Crystal record: Ni2GaSnAl (P2/m)

This crystal was derived from Ni2Ga2Al (P-3m1) by making a 1 + 1 superlattice of Ga and Sn (11-20) planes (on the ordered crystal's own axes).

r2SCAN: meta-GGA DFT (our DFT code), gave the structure
HSE06: hybrid DFT (our DFT code), relaxed for itself
PBEsol: plane-wave DFT (our DFT code), relaxed for itself
PET-OMat-S: machine-learned potential, relaxed for itself

Computing times, on virtual CPUs of a shared AMD EPYC server
Method | k-points | One run
r2SCAN (our DFT code) | 8×7×5 | 99 s on 1 CPU
r2SCAN (VASP) | 8×7×5 | not given
PBEsol (our DFT code) | 8×7×5 | 81 s on 1 CPU
r2SCAN-L (VASP) | 8×7×5 | not given
r2SCAN+rVV10 (our DFT code) | 8×7×5 | 75 s on 1 CPU
HSE06 (our DFT code) | 8×7×5 | 61 s on 8 CPUs
HSE12s (our DFT code) | 8×7×5 | 72 s on 8 CPUs
PET-OMat-S | n/a | under 1 s on 1 CPU
One run is the wall time to compute the 10-atom cell from scratch, at fixed geometry with those k-points, plus any analysis of its bands, orbitals and charges, which differs between methods.

The properties listed below are for a state with no moment on Ni. HSE06 tends to make a metal's bands too wide and its moments too large, so a GGA is often nearer to measurement. The density of states is a broadened average over interpolated bands, and can be 20% or more from the value at the Fermi level itself.

data_Ni2GaSnAl
_symmetry_space_group_name_H-M 'P2/m'
_symmetry_Int_Tables_number 10
_cell_length_a 5.008
_cell_length_b 4.145
_cell_length_c 7.182
_cell_angle_alpha 90
_cell_angle_beta 90.41
_cell_angle_gamma 90
loop_
_atom_site_label
_atom_site_fract_x
_atom_site_fract_y
_atom_site_fract_z
Al1 0 0 0
Al2 0 0.5 0.5
Ni1 0.1413 0 0.3329
Ni2 0.1421 0.5 0.8371
Sn1 0.6411 0 0.3204
Ga1 0.3396 0.5 0.1544

Formation energy (eV/atom): r2SCAN gives −0.364, HSE06 gives −0.441, PBEsol gives −0.407, PET-OMat-S gives −0.365
Volume per atom (Å³): r2SCAN gives 14.91, HSE06 gives 14.89, PBEsol gives 14.82, PET-OMat-S gives 15.35
Bulk modulus (GPa): PET-OMat-S gives 114
Density of states within 0.4 eV of E_F (states/eV per atom): r2SCAN gives 0.23, HSE06 gives 0.18, PBEsol gives 0.25

It has no band gap in r2SCAN. It has none in HSE06 or HSE12s either.

At 0 K, PBEsol finds no imaginary vibration at the zone centre.